Trigonal Na2SrPbBr6 from first principles

This crystal was built from Na2SrPbCl6 (R3) by replacing Cl by Br.

Structure relaxed by r2SCAN in our DFT code. Also run on that structure: the hybrid HSE06 (VASP). Relaxed separately: PBEsol (our DFT code).

Computing times, on virtual CPUs of a shared AMD EPYC server
Method | k-points | One run
r2SCAN (our DFT code) | 4×4×4 | 44 s on 1 CPU
PBEsol (our DFT code) | 4×4×4 | 30 s on 1 CPU
SCAN (VASP) | 4×4×4 | not given
TASK (VASP) | 4×4×4 | not given
DSH (our DFT code) | 2×2×2 | 54 s on 1 CPU
HSE06 (VASP) | 2×2×2 | not given
One run is the wall time to compute the 10-atom cell from scratch, at fixed geometry with those k-points, plus any analysis of its bands, orbitals and charges, which differs between methods. One run of DSH (our DFT code) leaves out the run for its permittivity.

Spin-orbit coupling is left out of the properties listed below, though the crystal holds Pb. The formation energy's elemental references include the Br2 molecule.

Band gap (eV): r2SCAN gives 4.33, HSE06 gives 4.84, PBEsol gives 3.83
Formation energy (eV/atom): r2SCAN gives −1.862, PBEsol gives −1.649
Volume per atom (Å³): r2SCAN gives 33.63, PBEsol gives 32.90
Mean static permittivity: r2SCAN gives 8.3, PBEsol gives 8.5
Bulk modulus (GPa): PBEsol gives 19
Harmonic-mean electron mass (m_e): r2SCAN gives 1.175, PBEsol gives 1.125

In r2SCAN the gap is indirect; the valence edge is mainly Br p; the conduction edge is mainly Pb p. TASK in the program VASP disagrees on the harmonic-mean electron mass, giving 2.301 m_e. The hybrid DSH in our DFT code disagrees on the band gap, giving 6.13 eV.

At 0 K, r2SCAN finds no imaginary vibration at the zone centre.

data_Na2SrPbBr6
_symmetry_space_group_name_H-M 'R3'
_symmetry_Int_Tables_number 146
_cell_length_a 7.566
_cell_length_b 7.566
_cell_length_c 20.35
_cell_angle_alpha 90
_cell_angle_beta 90
_cell_angle_gamma 120
loop_
_atom_site_label
_atom_site_fract_x
_atom_site_fract_y
_atom_site_fract_z
Na1 0 0 0.0028
Na2 0 0 0.502
Br1 0.0225 0.6522 0.2664
Br2 0.0141 0.3119 0.0992
Sr1 0 0 0.1998
Pb1 0 0 0.6988